Crystal record: BaPb4Te2S3 (Imm2)

BaPb4Te2S3 was modelled from BaPb4Se5 (Immm) by replacing Se by Te, then replacing 60% of the Te by S in an ordered pattern.

How was it computed?
The geometry is from HSE06 (VASP, 520 eV cutoff) under symmetry constraints. Values from r2SCAN (VASP) and the machine-learned potential PET-OMat-S follow a separate relaxation.

Computing times, on virtual CPUs of a shared Intel Xeon server
Method | k-points | One run
HSE06 (VASP) | 3×3×3 | not given
r2SCAN (VASP) | 5×5×5 | not given
MS1 (VASP) | 5×5×5 | not given
GLLB-SC (GPAW) | 5×5×5 | 16 min on 2 CPUs
PET-OMat-S | n/a | under 1 s on 1 CPU
One run is the wall time to compute the 10-atom cell from scratch, at fixed geometry with those k-points, plus any analysis of its bands, orbitals and charges, which differs between methods. Semilocal runs correct the energies, forces and stresses of HSE06 (VASP) for a coarse k-mesh, and a single run's time leaves them out.

A machine-learned potential finds that this structure, once disturbed, distorts and gains at least 16 meV per atom. Spin-orbit coupling is left out of the properties listed below, though the crystal holds Pb and Te. The formation energy's elemental references include the S8 molecule. The HSE06 k-mesh is coarse, which can put its gap about 0.1 eV off.

What does the calculation predict?
Band gap (eV): HSE06 gives 1.18, r2SCAN gives 1.00
Formation energy (eV/atom): HSE06 gives −0.798, r2SCAN gives −0.893, PET-OMat-S gives −0.743
Volume per atom (Å³): HSE06 gives 31.07, r2SCAN gives 31.27, PET-OMat-S gives 31.82
Harmonic-mean electron mass (m_e): r2SCAN gives 0.255

In HSE06 the gap is indirect. PBEsol in the program VASP disagrees on the band gap, giving 0.60 eV. GLLB-SC in the program GPAW disagrees on the band gap, giving 1.50 eV.

What is known of its stability?
At 0 K, PET-OMat-S finds it unstable, with imaginary vibration at the zone centre (down to 85i cm⁻¹).

Where are the atoms?
The crystal is orthorhombic (Imm2). Its primitive cell in POSCAR format:
BaPb4Te2S3
1.0
-4.4454 0 0
0 6.2902 0
2.2227 -3.1451 -11.1115
S Te Ba Pb
3 2 1 4
Direct
0.0065 0.5065 0.013
0.3905 0.8905 0.781
0.1997 0.6997 0.3993
0.6034 0.1034 0.2068
0.8093 0.3093 0.6187
0.9849 0.9849 0.9699
0.792 0.792 0.5841
0.2022 0.2022 0.4045
0.6016 0.6016 0.2031
0.4099 0.4099 0.8197